Computed properties of Cu4SeTe3 (P-6m2)

Cu4SeTe3 was built from Mn4SeTe3 (P-6m2) by replacing Mn by Cu.

Method
PBEsol: plane-wave DFT (GPAW), gave the structure
PET-OMat-S: machine-learned potential, relaxed for itself

Computing times, on virtual CPUs of a shared server
Method | k-points | One run
PBEsol (GPAW) | 10×10×3 | 96 s on 2 CPUs
r2SCAN (VASP) | 10×10×3 | not given
PET-OMat-S | n/a | under 1 s on 1 CPU
One run is the wall time to compute the 8-atom cell from scratch, at fixed geometry with those k-points, plus any analysis of its bands, orbitals and charges, which differs between methods.

The density of states is a broadened average over interpolated bands, and can be 20% or more from the value at the Fermi level itself.

Structure
Hexagonal, P-6m2 (No. 187), with a = 4.093 Å, c = 10.441 Å
Cu 2g (0, 0, 0.1195), 2g (0, 0, 0.3717)
Se 1e (2/3, 1/3, 0)
Te 1f (2/3, 1/3, 1/2), 2h (1/3, 2/3, 0.2445)

Properties
Property | PBEsol | PET-OMat-S
Formation energy (eV/atom) | −0.022 | 0.008
Volume per atom (Å³) | 18.93 | 19.89
Density of states at E_F (states/eV per atom) | 0.42 | n/a

It has no band gap in PBEsol, and the states at the Fermi level are mainly Cu d and Te p.

Stability
At 0 K, PET-OMat-S finds almost no stiffness against one strain.